Computed properties of CdZnSi2S6 (R3)

CdZnSi2S6 was modelled from CdZnSn2O6 (R3; itself made from CdSnO3 by substitution) by replacing Sn by Si, then replacing O by S.

PBEsol: plane-wave DFT (GPAW), gave the structure
HSE06@PBE: hybrid DFT (GPAW), at the PBEsol geometry
PBE: plane-wave DFT (VASP), at the PBEsol geometry

Computing times, on virtual CPUs of a shared server
Method | k-points | One run
PBEsol (GPAW) | 6×6×6 | 4.4 min on 6 CPUs
PBE (VASP) | 6×6×6 | not given
HSE06@PBE (GPAW) | 3×3×3 | 2.6 min on 4 CPUs
One run is the wall time to compute the 10-atom cell from scratch, at fixed geometry with those k-points, plus any analysis of its bands, orbitals and charges, which differs between methods.

A machine-learned potential finds that this structure, once disturbed, distorts and gains at least 14 meV per atom. The HSE06@PBE k-mesh misses a band edge, which was reached by a step of 0.15 eV along the PBEsol bands. The formation energy's elemental references include the S8 molecule.

data_CdZnSi2S6
_symmetry_space_group_name_H-M 'R3'
_symmetry_Int_Tables_number 146
_cell_length_a 6.007
_cell_length_b 6.007
_cell_length_c 17.684
_cell_angle_alpha 90
_cell_angle_beta 90
_cell_angle_gamma 120
loop_
_atom_site_label
_atom_site_fract_x
_atom_site_fract_y
_atom_site_fract_z
S1 0.3282 0.2773 0.2362
S2 0.3414 0.044 0.084
Zn1 0 0 0.4201
Cd1 0 0 0.626
Si1 0 0 0.832
Si2 0 0 0.1615

Zn has 3 S at 2.24 Å; Cd has 6 S at 2.53 to 2.88 Å; Si has 6 S at 2.26 to 2.37 Å.

Property | Method and value
Band gap (eV) | PBEsol gives 1.40, HSE06@PBE gives 2.38, PBE gives 1.49
Formation energy (eV/atom) | PBEsol gives −0.586
Volume per atom (Å³) | PBEsol gives 18.42
Harmonic-mean electron mass (m_e) | PBE gives 0.581
Harmonic-mean hole mass (m_e) | PBE gives 0.66

In PBEsol the gap is indirect; the valence edge is mainly S p; the conduction edge is mainly S p and Si s. The machine-learned potential MACE-MPA-0+D3(BJ) has no result, as it relaxes the crystal to another structure.